Relaxed structures: Cs2KRhF6

Films of Cs2KRhF6 with (110) faces were cut to different thicknesses. Each has the bulk's composition, and bare surfaces. The in-plane lattice was held at the bulk's, and all atoms relaxed.

The (110) surface of Cs2KRhF6 (Fm-3m), 6.4 Å film, relaxed in HSE06:
20
Lattice="6.4617 0 0 0 9.1382 0 0 0 18.991" pbc="T T F"
F 1.815 0 6.814
F 4.647 0 6.814
K 3.231 4.569 7.716
Cs 0 2.014 7.901
Cs 0 7.124 7.901
F 3.231 1.998 8.139
F 3.231 7.14 8.139
Rh 3.231 0 8.154
F 1.413 4.569 9.398
F 5.049 4.569 9.398
F 1.818 0 9.593
F 4.643 0 9.593
Rh 0 4.569 10.837
F 0 2.571 10.852
F 0 6.567 10.852
Cs 3.231 2.555 11.091
Cs 3.231 6.583 11.091
K 0 0 11.275
F 1.416 4.569 12.177
F 5.045 4.569 12.177

The (110) surface of Cs2KRhF6 (Fm-3m), 6.4 Å film, relaxed in PBEsol:
20
Lattice="6.374 0 0 0 9.0143 0 0 0 18.991" pbc="T T F"
F 1.774 0 6.821
F 4.6 0 6.821
K 3.187 4.507 7.679
Cs 0 1.974 7.968
Cs 0 7.041 7.968
F 3.187 1.998 8.14
F 3.187 7.016 8.14
Rh 3.187 0 8.169
F 1.418 4.507 9.382
F 4.956 4.507 9.382
F 1.769 0 9.609
F 4.605 0 9.609
Rh 0 4.507 10.822
F 0 2.509 10.851
F 0 6.505 10.851
Cs 3.187 2.533 11.023
Cs 3.187 6.481 11.023
K 0 0 11.312
F 1.413 4.507 12.17
F 4.961 4.507 12.17

The (110) surface of Cs2KRhF6 (Fm-3m), 6.4 Å film, relaxed in r2SCAN:
20
Lattice="6.4069 0 0 0 9.0608 0 0 0 18.991" pbc="T T F"
F 1.788 0 6.796
F 4.619 0 6.796
K 3.203 4.53 7.674
Cs 0 2.006 7.945
Cs 0 7.055 7.945
Rh 3.203 0 8.148
F 3.203 2.006 8.123
F 3.203 7.054 8.123
F 1.423 4.53 9.396
F 4.984 4.53 9.396
F 1.78 0 9.595
F 4.627 0 9.595
Rh 0 4.53 10.843
F 0 2.524 10.868
F 0 6.537 10.868
Cs 3.203 2.525 11.046
Cs 3.203 6.536 11.046
K 0 0 11.317
F 1.416 4.53 12.195
F 4.991 4.53 12.195

The (110) surface of Cs2KRhF6 (Fm-3m), 9.6 Å film, relaxed in HSE06:
30
Lattice="6.4617 0 0 0 9.1382 0 0 0 22.1781" pbc="T T F"
F 1.788 0 6.599
F 4.673 0 6.599
Cs 0 1.996 7.776
Cs 0 7.143 7.776
Rh 3.231 0 7.914
F 3.231 2.002 7.939
F 3.231 7.136 7.939
K 3.231 4.569 7.967
F 1.793 0 9.313
F 4.669 0 9.313
F 1.379 4.569 9.657
F 5.082 4.569 9.657
K 0 0 11.089
Cs 3.231 2.236 11.089
F 0 2.589 11.089
Rh 0 4.569 11.089
F 0 6.549 11.089
Cs 3.231 6.903 11.089
F 1.379 4.569 12.521
F 5.082 4.569 12.521
F 1.793 0 12.865
F 4.669 0 12.865
F 3.231 2.002 14.239
K 3.231 4.569 14.212
F 3.231 7.136 14.239
Rh 3.231 0 14.264
Cs 0 1.996 14.402
Cs 0 7.143 14.402
F 1.788 0 15.579
F 4.673 0 15.579

The (110) surface of Cs2KRhF6 (Fm-3m), 9.6 Å film, relaxed in PBEsol:
30
Lattice="6.374 0 0 0 9.0143 0 0 0 22.1781" pbc="T T F"
F 1.74 0 6.64
F 4.634 0 6.64
Cs 0 1.965 7.865
Cs 0 7.049 7.865
Rh 3.187 0 7.956
F 3.187 2 7.978
K 3.187 4.507 7.961
F 3.187 7.014 7.978
F 1.749 0 9.354
F 4.625 0 9.354
F 1.376 4.507 9.652
F 4.998 4.507 9.652
K 0 0 11.089
Cs 3.187 2.215 11.089
F 0 2.526 11.089
Rh 0 4.507 11.089
F 0 6.488 11.089
Cs 3.187 6.799 11.089
F 1.376 4.507 12.526
F 4.998 4.507 12.526
F 1.749 0 12.824
F 4.625 0 12.824
Rh 3.187 0 14.222
F 3.187 2 14.2
K 3.187 4.507 14.217
F 3.187 7.014 14.2
Cs 0 1.965 14.313
Cs 0 7.049 14.313
F 1.74 0 15.538
F 4.634 0 15.538

The (110) surface of Cs2KRhF6 (Fm-3m), 9.6 Å film, relaxed in r2SCAN:
30
Lattice="6.4069 0 0 0 9.0608 0 0 0 22.1781" pbc="T T F"
F 1.753 0 6.619
F 4.654 0 6.619
Rh 3.203 0 7.938
Cs 0 2.001 7.859
K 3.203 4.53 7.931
Cs 0 7.06 7.859
F 3.203 2.008 7.965
F 3.203 7.052 7.965
F 1.764 0 9.346
F 4.643 0 9.346
F 1.382 4.53 9.647
F 5.025 4.53 9.647
K 0 0 11.089
Cs 3.203 2.23 11.089
F 0 2.543 11.089
Rh 0 4.53 11.089
F 0 6.518 11.089
Cs 3.203 6.831 11.089
F 1.382 4.53 12.531
F 5.025 4.53 12.531
F 1.764 0 12.832
F 4.643 0 12.832
Rh 3.203 0 14.24
F 3.203 2.008 14.213
K 3.203 4.53 14.247
F 3.203 7.052 14.213
Cs 0 2.001 14.32
Cs 0 7.06 14.32
F 1.753 0 15.559
F 4.654 0 15.559

The (110) surface of Cs2KRhF6 (Fm-3m), 12.7 Å film, relaxed in HSE06:
40
Lattice="6.4617 0 0 0 9.1382 0 0 0 25.3651" pbc="T T F"
F 1.798 0 6.655
F 4.664 0 6.655
Cs 0 1.996 7.82
K 3.231 4.569 7.833
Cs 0 7.143 7.82
Rh 3.231 0 7.978
F 3.231 1.999 7.991
F 3.231 7.139 7.991
F 1.795 0 9.388
F 4.666 0 9.388
F 1.385 4.569 9.508
F 5.077 4.569 9.508
F 0 2.587 10.948
Rh 0 4.569 10.931
F 0 6.551 10.948
Cs 3.231 2.254 11.065
Cs 3.231 6.884 11.065
K 0 0 11.209
F 1.396 4.569 12.338
F 5.066 4.569 12.338
F 1.835 0 13.027
F 4.626 0 13.027
K 3.231 4.569 14.156
Cs 0 2.315 14.3
Cs 0 6.823 14.3
Rh 3.231 0 14.434
F 3.231 1.982 14.417
F 3.231 7.156 14.417
F 1.846 0 15.857
F 4.615 0 15.857
F 1.435 4.569 15.977
F 5.026 4.569 15.977
F 0 2.57 17.374
Rh 0 4.569 17.387
F 0 6.568 17.374
K 0 0 17.532
Cs 3.231 2.574 17.545
Cs 3.231 6.565 17.545
F 1.433 4.569 18.71
F 5.029 4.569 18.71

The (110) surface of Cs2KRhF6 (Fm-3m), 12.7 Å film, relaxed in PBEsol:
40
Lattice="6.374 0 0 0 9.0143 0 0 0 25.3651" pbc="T T F"
F 1.754 0 6.719
F 4.62 0 6.719
K 3.187 4.507 7.835
Cs 0 1.963 7.926
Cs 0 7.051 7.926
Rh 3.187 0 8.047
F 3.187 1.998 8.053
F 3.187 7.016 8.053
F 1.748 0 9.456
F 4.626 0 9.456
F 1.386 4.507 9.515
F 4.989 4.507 9.515
Rh 0 4.507 10.941
F 0 2.524 10.965
F 0 6.49 10.965
Cs 3.187 2.231 11.07
Cs 3.187 6.783 11.07
K 0 0 11.251
F 1.39 4.507 12.352
F 4.984 4.507 12.352
F 1.797 0 13.013
F 4.577 0 13.013
K 3.187 4.507 14.114
Cs 0 2.276 14.295
Cs 0 6.739 14.295
Rh 3.187 0 14.424
F 3.187 1.983 14.4
F 3.187 7.031 14.4
F 1.801 0 15.85
F 4.573 0 15.85
F 1.439 4.507 15.909
F 4.935 4.507 15.909
F 0 2.509 17.312
Rh 0 4.507 17.318
F 0 6.505 17.312
Cs 3.187 2.544 17.439
Cs 3.187 6.47 17.439
K 0 0 17.53
F 1.433 4.507 18.646
F 4.941 4.507 18.646

The (110) surface of Cs2KRhF6 (Fm-3m), 12.7 Å film, relaxed in r2SCAN:
40
Lattice="6.4069 0 0 0 9.0608 0 0 0 25.3651" pbc="T T F"
F 1.768 0 6.681
F 4.639 0 6.681
K 3.203 4.53 7.804
Cs 0 1.996 7.896
Cs 0 7.064 7.896
Rh 3.203 0 8.013
F 3.203 2.007 8.026
F 3.203 7.054 8.026
F 1.762 0 9.431
F 4.645 0 9.431
F 1.393 4.53 9.51
F 5.014 4.53 9.51
Rh 0 4.53 10.94
F 0 2.54 10.963
F 0 6.52 10.963
Cs 3.203 2.243 11.076
Cs 3.203 6.818 11.076
K 0 0 11.233
F 1.394 4.53 12.356
F 5.013 4.53 12.356
F 1.809 0 13.009
F 4.598 0 13.009
K 3.203 4.53 14.132
Cs 0 2.288 14.289
Cs 0 6.773 14.289
Rh 3.203 0 14.425
F 3.203 1.99 14.402
F 3.203 7.071 14.402
F 1.811 0 15.855
F 4.596 0 15.855
F 1.441 4.53 15.934
F 4.966 4.53 15.934
F 0 2.524 17.339
F 0 6.537 17.339
Rh 0 4.53 17.352
Cs 3.203 2.534 17.469
Cs 3.203 6.527 17.469
K 0 0 17.561
F 1.435 4.53 18.684
F 4.972 4.53 18.684
